Computed properties of HfTa2NbTi2C6 (C2)

This crystal was built from HfTa3Ti2C6 (C2/m; itself made from TiTaC2 by substitution) by replacing 33.3% of the Ta by Nb in an ordered pattern.

Method
VASP relaxed the cell in r2SCAN, with PBE PAW potentials (C, Ti_sv, Nb_sv, Hf_pv, Ta_pv), a 520 eV cutoff, Gaussian smearing of 0.1 eV. A copy was also relaxed with PBEsol (Quantum ESPRESSO) and the machine-learned potential PET-OMAD-S.

Computing times, on virtual CPUs of a shared Intel Xeon server
Method | k-points | One run
r2SCAN (VASP) | 7×7×6 | not given
r2SCAN (GPAW) | 7×7×6 | 4.5 min on 8 CPUs
PBEsol (Quantum ESPRESSO) | 7×7×6 | not given
revTPSS (VASP) | 7×7×6 | not given
PET-OMAD-S | n/a | under 1 s on 1 CPU
One run is the wall time to compute the 12-atom cell from scratch, at fixed geometry with those k-points, plus any analysis of its bands, orbitals and charges, which differs between methods.

The formation energy's elemental references include diamond-cubic C. The density of states is a broadened average over interpolated bands, and can be 20% or more from the value at the Fermi level itself.

Structure
The crystal is monoclinic (C2). Its primitive cell in fractional coordinates:
a, b, c = 5.457, 5.457, 5.464 Å; α, β, γ = 99.57°, 99.57°, 120.01°
C 0.9243 0.5859 0.7511
C 0.4141 0.0757 0.2489
C 0.584 0.9208 0.7518
C 0.0792 0.416 0.2482
C 0.2424 0.2446 0.7495
C 0.7554 0.7576 0.2505
Ti 0.1665 0.8335 0.5
Ti 0.8337 0.1663 0.5
Hf 0.5004 0.4996 0.5
Nb 0.6673 0.3327 0
Ta 0.333 0.667 0
Ta 0.9996 0.0004 0

Stability
At 0 K, PET-OMAD-S finds no imaginary vibration at the zone centre.

Properties
Property | r2SCAN | PBEsol | PET-OMAD-S
Formation energy (eV/atom) | −0.939 | −0.843 | −0.864
Volume per atom (Å³) | 11.07 | 10.84 | 10.83
Bulk modulus (GPa) | n/a | n/a | 265
Density of states within 0.4 eV of E_F (states/eV per atom) | 0.29 | 0.29 | n/a

It has no band gap in r2SCAN.